Relaxed structures: MoP

In MoP, every P atom was replaced by C or As. Each began in the structure of MoP, and the atoms and the lattice relaxed within its symmetry.

MoAs (P63/mmc), relaxed in PBEsol (VASP):
{"group": "P6_3/mmc", "cell": {"a": 3.313, "c": 13.343}, "sites": [["As", "4f", "1/3", "2/3", 0.1257], ["Mo", "2a", 0, 0, 0], ["Mo", "2b", 0, 0, 0.25]]}

MoAs (P63/mmc), held on the lattice of MoP, relaxed in PBEsol (VASP):
{"group": "P6_3/mmc", "cell": {"a": 3.206, "c": 12.726}, "sites": [["As", "4f", "1/3", "2/3", 0.1255], ["Mo", "2a", 0, 0, 0], ["Mo", "2b", 0, 0, 0.25]]}
